SiGe3N4O2 (P1)

SiGe3N4O2 was modelled from Si2N2O (Cmc21) by replacing 75% of the Si by Ge in an ordered pattern.

We optimised the atoms and lattice with plane-wave PBEsol. We then ran the hybrid B3LYP on the result. For comparison we relaxed it with the machine-learned potential SevenNet-l3i5.

Computing times, on virtual CPUs of a shared Intel Xeon (Granite Rapids) server
Method | k-points | One run
PBEsol | 6×6×6 | 2.8 min on 1 CPU
B3LYP | 3×3×3 | 4.1 min on 1 CPU
SevenNet-l3i5 | n/a | under 1 s on 1 CPU
One run is the wall time to compute the 10-atom cell from scratch, at fixed geometry with those k-points, plus any analysis of its bands, orbitals and charges, which differs between methods.

The crystal is triclinic (P1). Its primitive cell in POSCAR format:
SiGe3N4O2
1.0
4.6195 -2.8534 0.006
4.622 2.8575 0.0183
0.0133 0.0109 5.0578
N O Ge Si
4 2 3 1
Direct
0.0671 0.3386 0.6304
0.8967 0.6738 0.1261
0.3473 0.0876 0.1294
0.6631 0.9274 0.607
0.7723 0.2133 0.1922
0.2562 0.747 0.7032
0.0177 0.3308 0.2753
0.9752 0.6776 0.7743
0.3337 0.0226 0.7763
0.6707 0.9815 0.2712

Si has 3 N at 1.73 to 1.74 and 1 O at 1.63 Å; Ge has 3 N at 1.82 to 1.84 and 1 O at 1.76 to 1.77 Å.

Property | PBEsol | B3LYP | SevenNet-l3i5
Band gap (eV) | 3.23 | 5.13 | n/a
Formation energy (eV/atom) | −0.897 | n/a | −0.835
Volume per atom (Å³) | 13.35 | n/a | 13.63
Bulk modulus (GPa) | 88 | n/a | 92
Harmonic-mean electron mass (m_e) | 0.375 | n/a | n/a
Shear modulus (GPa) | 67 | n/a | 62
Debye temperature from elasticity (K) | 556 | n/a | 540

In PBEsol the gap is indirect; the valence edge is mainly N p; the conduction edge is mainly Ge s and N s.

At 0 K, PBEsol finds no imaginary vibration at the zone centre.